Relaxed structures from a DFT study of Rh on La's site in La2O3 (P-3m1)

They can include metastable forms and reference structures, such as a clean host or a free molecule. Learned potentials proposed many of the starting structures, and made any amorphous part.

A periodic cell (La47O72Rh, charge +1, atomic moments summing to 2.9 μB), relaxed in r2SCAN:
120
Lattice="-11.8058 -6.8161 0 0 -13.6322 0 -7.8705 0 12.2532" pbc="T T T"
O -5.928 -17.041 0.006
O -11.802 -13.663 0.036
O -7.888 -13.625 0.003
O -9.833 -10.183 0.009
O -7.912 -6.798 0.043
O -10.092 -17.169 0.318
La -5.864 -14.736 1.492
La -9.78 -14.648 1.466
La -11.808 -11.35 1.488
La -7.835 -11.319 1.483
La -3.881 -11.316 1.497
La -9.872 -7.995 1.462
La -5.922 -7.951 1.495
La -2.034 -7.939 1.452
La -7.754 -4.543 1.466
La -3.904 -4.518 1.475
La -1.92 -1.069 1.496
Rh -11.024 -17.708 1.921
O -11.802 -15.99 2.065
O -7.863 -15.892 2.088
O -9.815 -12.452 2.146
O -5.875 -12.473 2.141
O -5.872 -5.67 2.147
O -1.967 -5.665 2.143
O -9.933 -5.613 2.063
O -3.904 -2.247 2.139
O -2.097 -12.544 2.172
O -11.806 -9.103 2.192
O -7.887 -9.071 2.165
O -3.96 -9.045 2.195
O -11.703 -18.097 3.682
O -13.734 -14.759 3.898
O -5.911 -14.772 3.933
O -9.849 -14.739 3.87
O -11.793 -11.359 3.946
O -7.846 -11.341 3.938
O -9.84 -7.897 3.915
O -7.873 -4.564 3.873
O -3.931 -4.529 3.928
O -3.94 -11.31 3.979
O -13.754 -7.935 3.987
O -5.918 -7.937 3.96
La -13.764 -19.27 4.505
La -7.889 -15.91 4.558
La -13.766 -12.477 4.583
La -9.811 -12.468 4.602
La -5.891 -12.489 4.587
La -11.799 -9.083 4.607
La -7.885 -9.073 4.598
La -3.922 -9.047 4.607
La -5.885 -5.668 4.604
La -3.918 -2.265 4.58
La -11.801 -15.829 4.671
La -9.803 -5.686 4.681
O -9.894 -17.051 6.002
O -13.64 -17.016 6.024
O -11.771 -6.652 6.04
O -11.788 -13.676 6.078
O -15.717 -13.637 6.092
O -7.898 -13.631 6.089
O -3.953 -13.591 6.107
O -13.781 -10.236 6.083
O -9.821 -10.205 6.086
O -7.924 -6.775 6.091
O -5.938 -3.449 6.09
O -5.912 -10.204 6.176
La -15.814 -18.199 7.639
La -13.757 -14.748 7.618
La -9.832 -14.725 7.637
La -15.734 -11.376 7.599
La -11.804 -11.327 7.613
La -7.881 -11.339 7.644
La -13.821 -7.914 7.585
La -9.839 -7.914 7.622
La -7.843 -4.555 7.633
La -11.838 -4.522 7.626
La -5.925 -1.144 7.585
La -5.912 -8.004 7.656
O -15.744 -9.101 8.216
O -11.833 -9.038 8.201
O -7.892 -2.285 8.24
O -15.713 -15.912 8.284
O -11.797 -15.88 8.278
O -13.759 -12.492 8.26
O -9.841 -12.464 8.291
O -5.939 -12.513 8.299
O -7.898 -9.069 8.306
O -5.89 -5.739 8.281
O -13.831 -5.636 8.287
O -9.848 -5.629 8.262
O -9.855 -14.73 10.044
O -15.749 -11.374 10.047
O -11.814 -11.345 10.029
O -17.689 -7.976 10.005
O -13.838 -7.901 10.025
O -9.854 -7.892 10.016
O -13.773 -14.752 10.062
O -7.886 -11.346 10.111
O -7.844 -4.597 10.06
O -11.844 -4.529 10.078
O -15.839 -18.153 10.17
O -17.719 -14.853 10.165
La -15.672 -15.87 10.705
La -11.774 -15.873 10.729
La -17.702 -12.525 10.716
La -13.745 -12.464 10.721
La -15.746 -9.104 10.689
La -11.834 -9.055 10.694
La -13.811 -5.663 10.715
La -9.86 -5.639 10.712
La -7.883 -2.276 10.71
La -17.803 -19.407 10.778
La -9.844 -12.474 10.786
La -8 -9.091 10.786
O -10.084 -9.99 12.088
O -7.824 -0.288 12.083
O -11.817 -13.619 12.174
O -13.821 -10.182 12.21
O -9.841 -3.437 12.188
O -11.794 -6.82 12.251

A periodic cell (La47O72Rh, charge +3, atomic moments summing to 2.8 μB), relaxed in r2SCAN:
120
Lattice="-11.8058 -6.8161 0 0 -13.6322 0 -7.8705 0 12.2532" pbc="T T T"
O -11.803 -19.858 0.135
O -10.352 -17.335 0.135
O -1.458 -10.524 0.135
O -11.797 -13.862 0.156
O -3.74 -13.515 0.155
O -8.069 -6.708 0.156
Rh -11.805 -18.178 1.258
La -9.893 -14.803 1.511
La -5.891 -14.765 1.485
La -11.803 -11.373 1.487
La -7.868 -11.361 1.523
La -3.876 -11.396 1.512
La -1.911 -7.986 1.494
La -9.836 -7.887 1.513
La -5.909 -7.947 1.486
La -7.924 -4.578 1.493
La -3.932 -4.546 1.475
La -1.966 -1.073 1.494
O -7.908 -15.926 2.018
O -3.895 -9.115 2.019
O -11.802 -9.044 2.018
O -9.83 -12.547 2.145
O -5.862 -12.469 2.144
O -7.913 -9.068 2.145
O -5.947 -5.658 2.109
O -1.961 -5.733 2.11
O -3.891 -2.245 2.11
O -13.25 -19.011 2.253
O -11.805 -16.511 2.253
O -10.36 -5.38 2.252
O -13.689 -14.806 3.835
O -13.783 -7.862 3.835
O -7.943 -4.6 3.834
O -9.92 -14.81 3.866
O -5.907 -14.774 3.885
O -11.805 -11.355 3.885
O -3.86 -11.413 3.868
O -5.895 -7.954 3.885
O -9.83 -7.862 3.868
O -3.933 -4.545 3.896
O -7.869 -11.361 3.997
La -7.882 -15.928 4.58
La -13.775 -12.512 4.572
La -9.869 -12.523 4.588
La -5.864 -12.514 4.589
La -11.818 -9.066 4.581
La -3.907 -9.088 4.582
La -7.873 -9.047 4.589
La -5.911 -5.669 4.571
La -3.92 -2.271 4.572
La -13.767 -19.326 4.738
La -11.819 -15.905 4.737
La -9.83 -5.669 4.738
O -11.806 -18.177 5.027
O -11.841 -13.653 6.052
O -7.879 -13.743 6.102
O -15.688 -13.64 6.064
O -13.791 -10.177 6.063
O -9.927 -10.162 6.104
O -5.803 -10.178 6.104
O -7.865 -6.774 6.053
O -5.933 -3.452 6.063
O -3.9 -0.024 6.054
O -14.033 -16.84 6.181
O -11.849 -7.141 6.182
O -9.532 -3.285 6.18
La -7.869 -11.361 7.54
La -15.754 -18.071 7.65
La -9.737 -14.81 7.648
La -13.748 -14.735 7.636
La -15.738 -11.362 7.614
La -11.803 -11.339 7.636
La -13.813 -7.95 7.637
La -9.921 -8.019 7.648
La -5.884 -7.965 7.635
La -7.851 -4.581 7.635
La -11.803 -4.546 7.606
La -5.921 -1.146 7.635
O -9.849 -12.505 8.217
O -5.889 -12.504 8.217
O -7.869 -9.075 8.217
O -11.751 -15.921 8.256
O -13.754 -12.443 8.312
O -15.796 -9.102 8.312
O -9.875 -5.719 8.257
O -5.862 -5.723 8.312
O -13.785 -5.628 8.257
O -15.707 -15.812 8.397
O -11.9 -9.107 8.397
O -7.805 -2.348 8.397
O -7.87 -11.362 9.886
O -13.66 -14.711 10.14
O -15.739 -11.362 10.081
O -13.877 -7.886 10.14
O -7.873 -4.67 10.14
O -11.804 -4.547 10.093
O -15.791 -18.095 10.16
O -17.696 -14.844 10.171
O -9.74 -14.766 10.159
O -11.745 -11.314 10.17
O -9.882 -8.039 10.158
O -17.777 -7.925 10.171
La -17.753 -19.28 10.677
La -11.723 -15.93 10.734
La -17.647 -12.553 10.75
La -9.786 -12.475 10.678
La -13.753 -12.417 10.75
La -15.817 -9.114 10.75
La -7.875 -9.146 10.676
La -9.896 -5.739 10.733
La -13.792 -5.6 10.735
La -15.602 -15.803 10.752
La -11.959 -9.021 10.752
La -7.849 -2.442 10.753
O -13.75 -17.03 12.22
O -15.73 -13.611 12.232
O -17.691 -10.245 12.232
O -13.796 -10.228 12.232
O -11.821 -6.806 12.223
O -9.839 -3.433 12.221

A periodic cell (La23O36Rh, charge +6, net moment 4 μB), relaxed in HSE06:
60
Lattice="7.8705 0 -6.1266 -3.9353 6.8161 -6.1266 3.9353 6.8161 6.1266" pbc="T T T"
O 5.36 7.906 -9.922
O 5.894 5.541 -8.168
O 1.821 5.768 -8.219
La 3.764 4.637 -7.652
La 5.893 7.826 -7.465
La 1.85 7.966 -7.396
O 5.766 10.159 -6.32
O 3.948 6.998 -6.174
O -0.136 6.953 -6.134
O 7.84 0.291 -6.014
O 2.095 3.433 -6.045
O 7.752 6.775 -6.048
O 6.557 2.798 -5.829
Rh 7.879 1.803 -4.92
La 3.996 2.276 -4.591
La 5.902 5.931 -4.562
La 7.896 9.159 -4.577
La -2.018 5.569 -4.547
La 1.996 5.598 -4.534
La -0.216 8.878 -4.506
La 3.856 9.135 -4.534
La 5.834 12.579 -4.467
O -0.005 4.588 -3.957
O 4.096 4.573 -4.032
O 1.884 7.9 -3.961
O 7.917 4.496 -3.899
O 5.879 8.085 -3.903
O 3.897 11.403 -3.931
O 7.749 11.421 -3.93
O 6.476 1.203 -3.762
O 7.942 3.279 -3.455
O 0.053 2.26 -2.322
O 9.926 5.709 -2.279
O 3.97 2.296 -2.202
O 6.038 5.814 -2.184
O -0.098 8.905 -2.19
O 1.799 12.479 -2.215
O 7.944 9.183 -2.095
O 2.047 5.529 -2.041
O 3.866 9.106 -2.038
La 1.971 1.097 -1.625
La 4.193 4.585 -1.592
La 9.89 7.958 -1.62
La -0.076 11.171 -1.61
La 0.013 4.455 -1.52
La 1.951 7.87 -1.537
La 5.93 8.097 -1.481
La 3.783 11.395 -1.492
La 7.987 4.762 -1.234
O 6.17 3.373 -0.253
O 8.135 6.827 0.04
O 1.798 10.386 0.044
O 3.945 6.742 0.099
O 1.372 2.749 0.298
La 2.13 5.827 1.435
La 5.834 5.666 1.533
La 4.011 9.111 1.462
O 3.884 4.345 1.984
O 6.021 7.94 2.078
O 1.983 7.989 2.076

A periodic cell (La23O36Rh, charge +5, net moment 3 μB), relaxed in HSE06:
60
Lattice="7.8705 0 -6.1266 -3.9353 6.8161 -6.1266 3.9353 6.8161 6.1266" pbc="T T T"
O 5.378 7.884 -9.911
O 1.817 5.756 -8.233
O 5.878 5.519 -8.129
La 3.742 4.624 -7.644
La 5.89 7.834 -7.463
La 1.867 7.96 -7.427
O 2.265 10.185 -6.398
O 5.76 10.143 -6.334
O 3.9 7.015 -6.213
O -0.144 6.93 -6.119
O 7.754 6.866 -6.084
O 7.84 0.322 -5.975
O 2.055 3.447 -6.049
O 6.532 2.834 -5.837
Rh 7.869 1.888 -4.863
La 4.014 2.276 -4.567
La 7.898 9.129 -4.572
La -2.031 5.57 -4.517
La 1.975 5.603 -4.525
La 5.941 5.876 -4.546
La -0.233 8.875 -4.515
La 3.862 9.128 -4.547
La 5.835 12.57 -4.501
O 7.946 4.611 -4.08
O 4.077 4.571 -4.027
O -0.014 4.584 -3.934
O 1.88 7.898 -3.947
O 5.88 8.065 -3.899
O 3.902 11.386 -3.912
O 7.749 11.403 -3.927
O 6.409 1.194 -3.772
O 7.927 3.329 -3.509
O 0.056 2.261 -2.305
O 3.957 2.312 -2.179
O 9.983 5.705 -2.247
O 6.023 5.801 -2.179
O -0.098 8.918 -2.209
O 1.816 12.48 -2.217
O 7.942 9.169 -2.077
O 2.035 5.532 -2.016
O 3.864 9.098 -2.044
La 1.97 1.092 -1.604
La 4.181 4.598 -1.571
La 9.894 7.948 -1.586
La -0.034 11.162 -1.6
La 0.005 4.448 -1.479
La 1.937 7.876 -1.513
La 5.92 8.075 -1.469
La 3.791 11.386 -1.487
La 7.995 4.706 -1.371
O 8.113 6.797 0.036
O 1.799 10.361 0.034
O 3.994 6.758 0.07
O 1.382 2.769 0.296
La 5.874 5.67 1.512
La 2.131 5.794 1.485
La 4.01 9.107 1.476
O 3.919 4.341 1.965
O 6.028 7.946 2.088
O 1.991 7.982 2.099

A periodic cell (La23O36Rh, charge +4, net moment 2 μB), relaxed in HSE06:
60
Lattice="7.8705 0 -6.1266 -3.9353 6.8161 -6.1266 3.9353 6.8161 6.1266" pbc="T T T"
O 3.981 9.063 -8.605
O 5.878 5.765 -8.363
O 1.933 5.769 -8.242
La 3.861 4.628 -7.641
La 1.978 8 -7.578
La 5.93 7.922 -7.395
O 2.018 10.074 -6.154
O 5.781 10.169 -6.171
O 7.765 13.155 -6.194
O 2.032 3.436 -6.071
O 7.771 6.82 -6.085
O 3.999 6.929 -6.14
O -0.171 6.978 -5.989
O 6.344 3.232 -5.745
La -2.074 5.545 -4.71
La 3.85 2.292 -4.644
La 1.943 5.654 -4.595
La 0.102 9.08 -4.648
La 5.926 12.449 -4.615
La 5.941 5.784 -4.541
La 3.951 9.082 -4.507
La 7.959 9.064 -4.464
Rh 7.411 2.599 -4.305
O 6.125 1.26 -4.061
O 7.938 4.369 -4.015
O -0.04 4.542 -3.995
O 4.006 4.567 -4.028
O 1.991 7.925 -3.925
O 3.962 11.326 -3.895
O 5.952 7.978 -3.836
O 7.81 11.301 -3.836
O 3.99 2.242 -2.26
O 9.811 5.615 -2.266
O -0.126 8.912 -2.304
O 0.02 2.278 -2.162
O 1.968 5.63 -2.183
O 6.001 5.662 -2.173
O 1.995 12.493 -2.167
O 3.927 9.071 -2.038
O 8.003 9.107 -1.943
La -0.008 4.555 -1.592
La 4.028 4.568 -1.587
La -0.004 11.282 -1.554
La 1.98 1.115 -1.519
La 9.953 7.814 -1.463
La 1.941 7.906 -1.531
La 3.921 11.353 -1.513
La 7.959 4.554 -1.405
La 5.944 7.966 -1.443
O 2.191 3.527 -0.147
O 3.919 6.714 0.002
O 7.988 6.676 0.042
O 1.841 10.273 0.112
O 1.041 2.059 1.059
La 2.105 5.697 1.485
La 3.938 9.083 1.523
La 5.946 5.667 1.552
O 3.998 4.503 2.137
O 5.921 7.951 2.128
O 2.018 7.91 2.205

A periodic cell (La23O36Rh, charge +3, net moment 3 μB), relaxed in HSE06:
60
Lattice="7.8705 0 -6.1266 -3.9353 6.8161 -6.1266 3.9353 6.8161 6.1266" pbc="T T T"
O 5.339 8.23 -10.003
O 5.918 5.696 -8.397
O 1.843 5.819 -8.31
La 3.812 4.667 -7.72
La 5.831 7.845 -7.538
La 1.91 8.068 -7.537
O 3.935 9.089 -7.204
O 2.09 3.453 -6.182
O 4.114 6.472 -6.073
O 7.833 6.495 -6.094
O -0.256 7.01 -6.096
O 6.117 10.551 -6.075
O 7.847 0.64 -6.013
O 6.466 3.108 -6.015
Rh 7.871 2.272 -4.894
La 3.99 2.239 -4.648
La 2.076 5.582 -4.635
La -1.963 5.741 -4.649
La 6.001 5.66 -4.611
La -0.07 9.012 -4.611
La 3.936 9.087 -4.638
La 7.901 9.233 -4.634
La 5.874 12.594 -4.607
O -0.013 4.587 -4.125
O 4.077 4.484 -3.986
O 1.986 7.906 -4.028
O 5.935 7.992 -4.027
O 3.886 11.366 -4.027
O 7.851 11.512 -3.982
O 6.426 1.482 -3.877
O 7.91 3.905 -3.876
O 0 2.271 -2.436
O 3.942 2.251 -2.272
O 9.815 5.684 -2.274
O 2.02 5.569 -2.2
O 6.088 5.718 -2.188
O -0.059 8.909 -2.187
O 7.942 9.188 -2.198
O 1.846 12.508 -2.199
O 3.936 9.088 -2.115
La 1.931 1.166 -1.639
La -0.006 4.496 -1.638
La 4.105 4.59 -1.595
La 1.997 7.85 -1.574
La 5.978 8.027 -1.573
La 9.883 7.969 -1.639
La -0.044 11.191 -1.595
La 3.832 11.385 -1.573
La 8.001 4.541 -1.401
O 3.911 6.686 -0.053
O 1.868 10.311 -0.052
O 5.516 3.429 0.049
O 8.165 6.935 0.029
O 1.426 3.069 0.112
La 3.936 9.088 1.373
La 5.763 5.634 1.493
La 1.915 5.653 1.476
O 1.938 7.918 2.001
O 5.95 7.942 1.999
O 3.815 4.45 2.142

A periodic cell (La23O36Rh, charge +2, net moment 2 μB), relaxed in HSE06:
60
Lattice="7.8705 0 -6.1266 -3.9353 6.8161 -6.1266 3.9353 6.8161 6.1266" pbc="T T T"
O 5.905 5.682 -8.38
O 1.847 5.826 -8.347
La 3.808 4.651 -7.712
La 5.823 7.861 -7.588
La 1.896 8.052 -7.52
O 3.916 9.083 -7.184
O 2.055 3.479 -6.198
O 4.062 6.461 -6.088
O 7.839 6.535 -6.096
O -0.22 7 -6.107
O 6.131 10.53 -6.091
O 7.872 0.526 -6.043
O 6.384 3.192 -6.045
Rh 7.875 2.27 -4.912
La 4.002 2.24 -4.647
La 2.058 5.585 -4.615
La 6.012 5.619 -4.626
La -1.998 5.787 -4.633
La -0.094 9.008 -4.582
La 3.933 9.076 -4.643
La 7.9 9.205 -4.635
La 5.889 12.583 -4.641
O -0.027 4.595 -4.114
O 4.059 4.481 -3.977
O 1.979 7.902 -4.014
O 5.929 7.986 -4.029
O 3.889 11.356 -4.044
O 7.851 11.489 -3.984
O 6.463 1.509 -3.896
O 7.93 4.038 -3.863
O -2.423 8.176 -3.853
O 0.014 2.279 -2.43
O 3.946 2.243 -2.275
O 2.01 5.568 -2.175
O 6.073 5.721 -2.189
O 9.84 5.705 -2.239
O -0.037 8.925 -2.173
O 7.931 9.17 -2.198
O 1.873 12.504 -2.214
O 3.937 9.09 -2.127
La 1.918 1.15 -1.627
La -0.031 4.495 -1.611
La 4.099 4.598 -1.586
La 2.002 7.854 -1.552
La 5.965 8.021 -1.577
La 9.907 7.993 -1.598
La -0.025 11.207 -1.573
La 3.851 11.376 -1.583
La 7.996 4.52 -1.477
O 3.962 6.709 -0.085
O 1.877 10.271 -0.078
O 5.496 3.435 0.041
O 8.167 6.957 0.05
O 1.399 3.04 0.133
La 3.933 9.1 1.383
La 1.879 5.637 1.519
La 5.776 5.638 1.482
O 1.948 7.918 2.01
O 5.947 7.946 1.998
O 3.81 4.461 2.146

A periodic cell (La23O36Rh, charge +1, net moment 3 μB), relaxed in HSE06:
60
Lattice="7.8705 0 -6.1266 -3.9353 6.8161 -6.1266 3.9353 6.8161 6.1266" pbc="T T T"
O 4.036 9.152 -8.597
O 5.905 5.759 -8.422
O 1.959 5.74 -8.248
La 1.963 8.004 -7.746
La 3.957 4.566 -7.649
La 5.944 7.942 -7.601
O 5.696 3.71 -6.259
O 5.844 10.132 -6.255
O 4.089 6.931 -6.171
O 2.109 10.148 -6.163
O 1.936 3.439 -6.078
O -0.019 6.822 -6.05
O 7.804 6.848 -6.113
La -2.017 5.621 -4.682
La 0.141 9.037 -4.666
La 3.924 2.342 -4.569
La 1.9 5.642 -4.579
La 5.87 5.691 -4.642
La 3.986 9.072 -4.604
La 7.899 9.08 -4.568
La 5.94 12.579 -4.586
Rh 8.657 2.747 -4.209
O -2.075 8.036 -4.113
O 7.897 4.457 -4.041
O 3.999 11.356 -3.969
O 5.688 1.11 -3.919
O -0.037 4.529 -3.938
O 3.912 4.606 -3.897
O 2.019 7.9 -3.946
O 5.936 7.952 -3.912
O 7.849 11.334 -3.948
O 9.819 5.691 -2.269
O 0.021 9.013 -2.283
O 5.944 5.658 -2.182
O 2.001 12.47 -2.212
O 0.012 2.273 -2.125
O 1.928 5.616 -2.055
O 3.949 9.078 -2.143
O 7.901 9.059 -2.136
O 3.852 2.342 -2.007
La -0.015 11.337 -1.575
La 1.904 1.051 -1.471
La -0.138 4.539 -1.476
La 3.992 4.623 -1.523
La 1.979 7.943 -1.521
La 5.942 7.956 -1.512
La 3.966 11.347 -1.537
La 7.92 4.595 -1.436
La 9.881 7.938 -1.449
O -0.009 13.314 -0.189
O 7.891 6.723 -0.073
O 3.916 6.817 0.013
O 1.929 10.223 0.014
O 1.701 3.298 0.348
La 5.973 5.692 1.528
La 2.049 5.781 1.492
La 3.965 9.1 1.532
O 3.974 4.523 2.035
O 5.924 7.95 2.192
O 2.003 7.972 2.199

A periodic cell (La23O36Rh, net moment 2 μB), relaxed in HSE06:
60
Lattice="7.8705 0 -6.1266 -3.9353 6.8161 -6.1266 3.9353 6.8161 6.1266" pbc="T T T"
O 3.999 9.131 -8.516
O 5.91 5.769 -8.398
O 1.969 5.727 -8.261
La 1.993 8.006 -7.776
La 3.957 4.558 -7.66
La 5.912 7.978 -7.628
O 5.677 3.699 -6.27
O 4.074 6.909 -6.156
O 5.856 10.142 -6.221
O 1.928 3.432 -6.091
O 7.833 6.84 -6.096
O 2.08 10.169 -6.148
O -0.028 6.8 -6.028
La -2.003 5.641 -4.659
La 0.118 9.088 -4.665
La 3.918 2.329 -4.576
La 1.889 5.659 -4.586
La 5.865 5.674 -4.641
La 3.978 9.069 -4.609
La 7.889 9.059 -4.58
La 5.942 12.556 -4.598
Rh 8.719 2.78 -4.211
O 7.907 4.46 -4.065
O -2.054 8.049 -4.128
O 5.668 1.075 -3.95
O 2.011 7.916 -3.951
O 7.863 11.325 -3.953
O 3.993 11.35 -3.96
O -0.036 4.522 -3.925
O 3.895 4.597 -3.907
O 5.924 7.936 -3.918
O 0.018 9.025 -2.265
O 5.931 5.639 -2.19
O 9.812 5.68 -2.246
O 3.944 9.079 -2.152
O 2.018 12.492 -2.183
O -0.014 2.264 -2.119
O 1.923 5.646 -2.089
O 7.884 9.053 -2.147
O 3.873 2.326 -2.042
La -0.002 11.346 -1.563
La 7.903 4.547 -1.475
La 3.954 4.601 -1.518
La 1.972 7.949 -1.523
La 5.928 7.937 -1.516
La 3.973 11.352 -1.526
La 1.899 1.099 -1.432
La -0.1 4.523 -1.445
La 9.857 7.931 -1.45
O -0.019 13.309 -0.185
O 7.85 6.736 -0.068
O 3.93 6.807 0.003
O 1.941 10.216 0.013
O 1.847 3.376 0.214
La 2.062 5.736 1.496
La 5.986 5.709 1.542
La 3.952 9.101 1.54
O 4.013 4.554 2.097
O 1.996 7.961 2.196
O 5.907 7.965 2.203

A periodic cell (La23O36Rh, charge -1, net moment 1 μB), relaxed in HSE06:
60
Lattice="7.8705 0 -6.1266 -3.9353 6.8161 -6.1266 3.9353 6.8161 6.1266" pbc="T T T"
O 3.978 9.118 -8.494
O 5.912 5.738 -8.358
O 1.973 5.704 -8.287
La 2.009 7.993 -7.776
La 3.952 4.549 -7.658
La 5.903 7.986 -7.673
O 5.66 3.656 -6.264
O 4.018 6.913 -6.175
O 5.861 10.144 -6.207
O 2.084 10.18 -6.17
O 1.915 3.431 -6.101
O -0.008 6.751 -6.064
O 7.852 6.853 -6.112
La 3.918 2.317 -4.578
La -1.998 5.673 -4.631
La 1.894 5.666 -4.593
La 5.88 5.655 -4.627
La 0.066 9.103 -4.645
La 3.96 9.068 -4.628
La 7.884 9.05 -4.596
La 5.94 12.538 -4.611
Rh 8.761 2.802 -4.204
O -1.965 7.987 -4.085
O 5.659 1.05 -3.961
O 7.886 4.556 -4.031
O 1.994 7.92 -3.954
O 7.87 11.32 -3.958
O 3.983 11.351 -3.971
O -0.031 4.524 -3.909
O 3.891 4.586 -3.908
O 5.915 7.929 -3.934
O 5.899 5.648 -2.179
O 9.825 5.693 -2.208
O 0.031 9.05 -2.237
O 3.942 9.082 -2.173
O 7.872 9.051 -2.161
O 2.023 12.504 -2.183
O -0.016 2.267 -2.103
O 3.884 2.308 -2.065
O 1.922 5.656 -2.104
La 0.008 11.356 -1.551
La 7.884 4.529 -1.529
La 3.928 4.578 -1.5
La 5.911 7.932 -1.521
La 1.972 7.954 -1.52
La 3.971 11.357 -1.528
La 1.906 1.111 -1.42
La -0.079 4.523 -1.426
La 9.846 7.941 -1.44
O -0.002 13.319 -0.173
O 7.829 6.773 -0.061
O 3.942 6.828 -0.01
O 1.968 10.195 0.008
O 1.948 3.42 0.152
La 2.03 5.7 1.519
La 5.984 5.715 1.531
La 3.936 9.102 1.549
O 4.023 4.572 2.119
O 1.989 7.961 2.207
O 5.892 7.969 2.209

A periodic cell (La23O36Rh, charge -2), relaxed in HSE06:
60
Lattice="7.8705 0 -6.1266 -3.9353 6.8161 -6.1266 3.9353 6.8161 6.1266" pbc="T T T"
O 3.952 9.081 -8.487
O 1.969 5.659 -8.332
O 5.901 5.698 -8.32
La 1.985 7.942 -7.766
La 5.905 7.997 -7.757
La 3.931 4.517 -7.673
O 5.596 3.554 -6.283
O 3.916 6.858 -6.168
O 5.866 10.125 -6.221
O 2.061 10.177 -6.186
O 0.031 6.668 -6.119
La 3.929 9.056 -4.663
La 3.902 2.277 -4.578
La -1.991 5.636 -4.624
La 5.841 5.642 -4.643
La 1.892 5.666 -4.601
La 7.863 9.017 -4.633
La 0.013 9.121 -4.628
La 5.936 12.511 -4.638
Rh 8.854 2.835 -4.141
O 7.818 4.614 -4.076
O -1.904 7.881 -4.109
O 5.635 1.006 -3.955
O 1.974 7.908 -3.957
O 5.885 7.91 -3.974
O 3.969 11.34 -4.003
O 7.865 11.295 -3.981
O -0.024 4.5 -3.882
O 3.872 4.549 -3.907
O 5.872 5.636 -2.195
O 9.805 5.713 -2.176
O 7.835 9.032 -2.209
O 0.052 9.055 -2.22
O 3.932 9.071 -2.215
O 2.019 12.492 -2.184
O -0.021 2.261 -2.071
O 3.87 2.274 -2.053
O 1.916 5.637 -2.102
La 7.874 4.487 -1.625
La -0.015 11.356 -1.562
La 3.918 4.546 -1.489
La 1.975 7.934 -1.52
La 5.884 7.912 -1.537
La 3.96 11.341 -1.539
La 1.887 1.083 -1.384
La -0.071 4.515 -1.4
La 9.808 7.968 -1.438
O 0.016 13.297 -0.169
O 7.783 6.841 -0.05
O 3.96 6.839 -0.032
O -0.001 6.868 -0.018
O 2.004 10.161 0
O 5.828 10.216 0.007
O 2.018 3.451 0.156
La 1.992 5.65 1.537
La 5.982 5.72 1.513
La 3.922 9.082 1.561
O 4.035 4.594 2.134
O 1.976 7.956 2.212
O 5.866 7.959 2.237

A periodic cell (La23O36Rh, charge -3, net moment 1 μB), relaxed in HSE06:
60
Lattice="7.8705 0 -6.1266 -3.9353 6.8161 -6.1266 3.9353 6.8161 6.1266" pbc="T T T"
O 1.951 5.579 -8.37
O 5.923 5.715 -8.272
La 5.963 8.019 -7.79
La 3.936 4.491 -7.659
La 1.873 7.808 -7.676
O 3.865 9.004 -7.41
O 5.562 3.443 -6.284
O 0.033 6.625 -6.201
O 6.167 10.257 -6.138
O 3.814 6.445 -6.035
La 3.911 9.068 -4.816
La 5.771 5.609 -4.668
La 7.857 9.047 -4.677
La 3.949 2.203 -4.554
La -1.952 5.645 -4.615
La 1.937 5.642 -4.63
La -0.013 9.233 -4.641
La 5.988 12.486 -4.65
Rh 8.85 2.835 -4.191
O 7.777 4.619 -4.053
O -1.875 7.868 -4.061
O 5.842 7.911 -4.107
O 1.967 7.954 -4.1
O 3.979 11.315 -4.113
O 7.932 11.323 -3.955
O 5.747 1.007 -3.865
O -0.024 4.485 -3.884
O 3.875 4.451 -3.883
O 7.804 9.012 -2.265
O 0.086 9.093 -2.254
O 3.927 9.058 -2.3
O 1.921 5.702 -2.201
O 5.878 5.673 -2.231
O 2.04 12.478 -2.226
O -0.01 2.271 -2.071
O 9.753 5.739 -2.144
O 3.884 2.212 -2.049
La 7.852 4.5 -1.671
La 5.859 7.932 -1.591
La 1.99 7.95 -1.586
La 3.937 11.293 -1.586
La -0.031 11.386 -1.551
La 3.903 4.532 -1.493
La 9.794 8.004 -1.465
La 1.89 1.063 -1.426
La -0.001 4.537 -1.438
O 0.069 13.312 -0.158
O 0.067 6.895 -0.071
O 3.951 6.893 -0.066
O 2.121 3.627 -0.045
O 7.802 6.911 -0.022
O 2.048 10.158 -0.034
O 5.791 10.162 -0.036
O 5.685 3.618 0.082
La 1.946 5.679 1.542
La 5.95 5.701 1.473
La 3.936 9.072 1.537
O 3.96 4.685 2.188
O 1.987 7.974 2.209
O 5.867 7.963 2.242

A periodic cell (La23O36Rh, charge -4), relaxed in HSE06:
60
Lattice="7.8705 0 -6.1266 -3.9353 6.8161 -6.1266 3.9353 6.8161 6.1266" pbc="T T T"
O 1.969 5.57 -8.375
O 5.935 5.755 -8.291
La 5.876 8.109 -7.848
La 3.968 4.501 -7.668
La 1.868 7.793 -7.661
O 3.795 8.97 -7.138
O 5.573 3.447 -6.275
O 0.073 6.614 -6.222
O 6.174 10.293 -6.124
O 3.825 6.361 -6.037
La 3.925 9.101 -4.763
La 5.806 5.608 -4.676
La 7.882 9.05 -4.69
La 6.006 12.504 -4.653
La -1.933 5.659 -4.615
La 1.968 5.655 -4.644
La -0.035 9.3 -4.627
La 3.971 2.219 -4.55
O -1.844 7.879 -4.111
O 5.865 7.921 -4.126
O 1.96 7.997 -4.119
O 3.982 11.356 -4.096
Rh 8.88 2.817 -3.966
O 7.775 4.549 -4.023
O 7.954 11.335 -3.976
O 5.767 1.008 -3.85
O -0.007 4.503 -3.892
O 3.91 4.466 -3.878
O 5.928 5.708 -2.257
O 1.939 5.767 -2.257
O 7.828 9.027 -2.292
O 3.944 9.076 -2.267
O 0.104 9.104 -2.212
O 2.037 12.515 -2.194
O -0.018 2.289 -2.082
O 9.719 5.77 -2.105
O 3.921 2.212 -2.05
La 7.86 4.427 -1.675
La 5.894 7.943 -1.588
La 1.999 7.968 -1.582
La 3.937 11.32 -1.577
La -0.059 11.413 -1.559
La 0.056 4.565 -1.46
La 3.924 4.569 -1.506
La 9.807 8.019 -1.454
La 1.893 1.141 -1.409
O 2.121 3.683 -0.277
O 0.035 13.352 -0.16
O 4.012 6.928 -0.071
O 0.174 6.822 -0.006
O 7.785 7.012 0.022
O 2.07 10.168 -0.006
O 5.807 10.171 -0.024
O 5.636 3.723 0.096
La 5.947 5.739 1.485
La 3.942 9.082 1.534
La 1.908 5.642 1.555
O 3.965 4.737 2.201
O 2.003 7.966 2.211
O 5.875 8.005 2.28
